Relaxed structures: C4H4TlI3N2

Hydrostatic pressure was applied to C4H4TlI3N2. The atoms and the lattice relaxed at each pressure.

C4H4TlI3N2 (P-1), at 2 GPa, relaxed in r2SCAN+D3(BJ):
{"group": "P-1", "cell": {"a": 6.954, "b": 9.104, "c": 9.244, "alpha": 60.53, "beta": 79.34, "gamma": 89.64}, "sites": [["C", "2i", 0.0872, 0.2566, 0.0898], ["C", "2i", 0.1124, 0.1753, 0.9951], ["C", "2i", 0.265, 0.0659, 0.271], ["C", "2i", 0.2903, 0.9873, 0.1737], ["H", "2i", 0.0024, 0.3644, 0.0572], ["H", "2i", 0.0481, 0.2192, 0.8845], ["H", "2i", 0.3254, 0.0208, 0.3839], ["H", "2i", 0.373, 0.878, 0.2087], ["I", "2i", 0.2368, 0.5928, 0.5981], ["I", "2i", 0.2661, 0.1035, 0.6484], ["I", "2i", 0.3671, 0.6414, 0.0895], ["N", "2i", 0.1651, 0.2014, 0.2265], ["N", "2i", 0.2154, 0.0422, 0.0357], ["Tl", "2i", 0.1602, 0.3612, 0.3708]]}

C4H4TlI3N2 (P-1), at 2 GPa, relaxed in rVV10:
{"group": "P-1", "cell": {"a": 6.959, "b": 9.05, "c": 9.187, "alpha": 119.21, "beta": 99.31, "gamma": 90.74}, "sites": [["C", "2i", 0.0868, 0.2597, 0.9085], ["C", "2i", 0.1088, 0.1777, 0.0043], ["C", "2i", 0.2541, 0.0604, 0.7187], ["C", "2i", 0.2758, 0.9806, 0.8168], ["H", "2i", 0.0075, 0.3715, 0.9445], ["H", "2i", 0.0479, 0.2251, 0.1191], ["H", "2i", 0.3119, 0.0122, 0.6021], ["H", "2i", 0.3525, 0.8672, 0.7788], ["I", "2i", 0.238, 0.5903, 0.3987], ["I", "2i", 0.2751, 0.0969, 0.3412], ["I", "2i", 0.3725, 0.6497, 0.9235], ["N", "2i", 0.1615, 0.201, 0.767], ["N", "2i", 0.2052, 0.0397, 0.96], ["Tl", "2i", 0.171, 0.3701, 0.6228]]}

C4H4TlI3N2 (P-1), at 4 GPa, relaxed in r2SCAN+D3(BJ):
{"group": "P-1", "cell": {"a": 6.759, "b": 8.785, "c": 8.96, "alpha": 118.7, "beta": 97.9, "gamma": 92.6}, "sites": [["C", "2i", 0.0896, 0.2623, 0.9049], ["C", "2i", 0.1075, 0.1783, 0.002], ["C", "2i", 0.2545, 0.0582, 0.7103], ["C", "2i", 0.2711, 0.976, 0.8094], ["H", "2i", 0.0135, 0.3771, 0.9418], ["H", "2i", 0.0468, 0.227, 0.1197], ["H", "2i", 0.3138, 0.0098, 0.5918], ["H", "2i", 0.3446, 0.8595, 0.7701], ["I", "2i", 0.231, 0.5918, 0.3919], ["I", "2i", 0.2758, 0.1043, 0.3384], ["I", "2i", 0.3727, 0.6544, 0.9274], ["N", "2i", 0.1654, 0.2021, 0.7607], ["N", "2i", 0.2003, 0.0369, 0.9555], ["Tl", "2i", 0.1816, 0.377, 0.6219]]}

C4H4TlI3N2 (P-1), at 4 GPa, relaxed in rVV10:
{"group": "P-1", "cell": {"a": 6.798, "b": 8.702, "c": 8.885, "alpha": 117.97, "beta": 95.8, "gamma": 94.84}, "sites": [["C", "2i", 0.0951, 0.2667, 0.8995], ["C", "2i", 0.1071, 0.1818, 0.9984], ["C", "2i", 0.244, 0.0533, 0.6963], ["C", "2i", 0.2526, 0.9688, 0.7965], ["H", "2i", 0.0291, 0.3865, 0.9397], ["H", "2i", 0.052, 0.2348, 0.1209], ["H", "2i", 0.3006, 0.0019, 0.5741], ["H", "2i", 0.3157, 0.8472, 0.7542], ["I", "2i", 0.226, 0.5962, 0.3821], ["I", "2i", 0.2869, 0.1013, 0.324], ["I", "2i", 0.3733, 0.6669, 0.9437], ["N", "2i", 0.1671, 0.2031, 0.7504], ["N", "2i", 0.1887, 0.0347, 0.9482], ["Tl", "2i", 0.2047, 0.3922, 0.614]]}
